Mg4ScAg3 (Im-3m)

Mg4ScAg3 was derived from MgSc (Pm-3m) by replacing 75% of the Sc by Ag in an ordered pattern.

Method
We optimised the atoms and lattice with plane-wave r2SCAN in VASP, keeping the symmetry. We then ran the hybrid HSE06 (VASP) on the result. For comparison we relaxed it with PBEsol (VASP) and the machine-learned potential SevenNet-l3i5.

Computing times, on virtual CPUs of a shared AMD EPYC server
Method | k-points | One run
r2SCAN (VASP) | 7×7×7 | not given
r2SCAN (GPAW) | 7×7×7 | 6.7 min on 8 CPUs
PBEsol (VASP) | 7×7×7 | not given
SCAN (VASP) | 7×7×7 | not given
r2SCAN-L (VASP) | 7×7×7 | not given
HSE06 (VASP) | 6×6×6 | not given
SevenNet-l3i5 | n/a | under 1 s on 1 CPU
One run is the wall time to compute the 8-atom cell from scratch, at fixed geometry with those k-points, plus any analysis of its bands, orbitals and charges, which differs between methods. HSE06 (VASP) takes its exact exchange from every second k-point along each axis.

HSE06 tends to make a metal's bands too wide and its moments too large, so a GGA is often nearer to measurement. The density of states is a broadened average over interpolated bands, and can be 20% or more from the value at the Fermi level itself.

Structure
The crystal is cubic, Im-3m (No. 229), with a = 6.771 Å. Its sites are Mg 8c (1/4, 1/4, 1/4); Ag 6b (0, 0, 1/2); Sc 2a (0, 0, 0).

Properties
Property | r2SCAN | HSE06 | PBEsol | SevenNet-l3i5
Formation energy (eV/atom) | −0.059 | n/a | −0.078 | −0.093
Volume per atom (Å³) | 19.40 | n/a | 19.05 | 19.30
Bulk modulus (GPa) | n/a | n/a | 61 | 59
Density of states within 0.4 eV of E_F (states/eV per atom) | 0.55 | 0.38 | 0.67 | n/a

It has no band gap in r2SCAN. It has none in HSE06 either.

Stability
At 0 K, PBEsol finds it unstable, with imaginary vibration at the zone centre (down to 47i cm⁻¹).